Relaxed structures: HgZn2SeTe2

One point defect at a time was put into HgZn2SeTe2: Zn vacancy; Te vacancy. The perfect cell has 30 atoms. Its lattice was held, and the atoms relaxed.

A neutral Zn vacancy in HgZn2SeTe2 (I-4m2), 30-atom cell, relaxed in PBEsol (Quantum ESPRESSO):
29
Lattice="0 -9.1079 -3.036 0 -3.036 9.1079 -9.1247 3.036 6.0719" pbc="T T T"
Hg -0.049 -9.187 -0.131
Zn -3.306 -6.108 -0.03
Hg -0.092 -2.904 0.104
Te -1.724 -7.59 1.518
Se -4.467 -4.589 1.465
Te -1.961 -1.698 1.732
Zn -5.798 -6.025 2.947
Zn -3.306 -9.072 3.066
Hg -0.049 -5.993 3.167
Te -1.961 -4.374 4.34
Te -1.749 -10.648 4.572
Se -4.564 -7.541 4.567
Te -7.309 -4.56 4.568
Se -4.467 -1.483 4.607
Zn -3.201 -5.999 6.02
Hg -0.092 -3.168 5.968
Zn -5.78 -2.961 6.061
Te -7.381 -7.599 7.591
Te -1.749 -7.568 7.572
Se -4.542 -4.554 7.59
Te -7.381 -1.508 7.589
Zn -5.78 -6.147 9.119
Zn -5.847 0 9.108
Zn -3.201 -3.109 9.16
Te -7.309 -4.548 10.612
Se -4.564 -1.566 10.613
Hg -9.086 -6.072 12.144
Zn -5.798 -3.083 12.233
Te -7.395 -1.518 13.662

A neutral Te vacancy in HgZn2SeTe2 (I-4m2), 30-atom cell, relaxed in PBEsol (Quantum ESPRESSO):
29
Lattice="0 -9.1079 -3.036 0 -3.036 9.1079 -9.1247 3.036 6.0719" pbc="T T T"
Hg -0.133 -8.846 -0.083
Zn -3.218 -6.072 0
Hg -0.133 -3.297 0.083
Se -4.605 -4.551 1.503
Te -1.778 -1.518 1.518
Te -1.74 -7.44 1.682
Zn -5.983 -6.087 3.038
Zn -3.247 -3.056 3.049
Zn -3.249 -9.101 3.054
Zn -5.64 0.275 3.348
Te -7.477 -4.338 4.341
Te -1.732 -4.715 4.415
Se -4.659 -7.59 4.554
Se -4.576 -1.538 4.584
Te -1.732 -10.465 4.693
Zn -3.249 -6.078 6.054
Zn -5.972 -3.036 6.072
Hg -0.283 -3.036 6.072
Te -1.74 -7.74 7.426
Te -7.544 -7.542 7.539
Se -4.576 -4.534 7.56
Te -7.477 -1.734 7.802
Zn -5.64 -6.347 8.796
Zn -3.247 -3.016 9.095
Zn -5.983 0.015 9.106
Hg -8.598 -3.603 9.669
Se -4.605 -1.521 10.64
Hg -8.598 -5.505 11.583
Te -7.544 -1.566 13.713
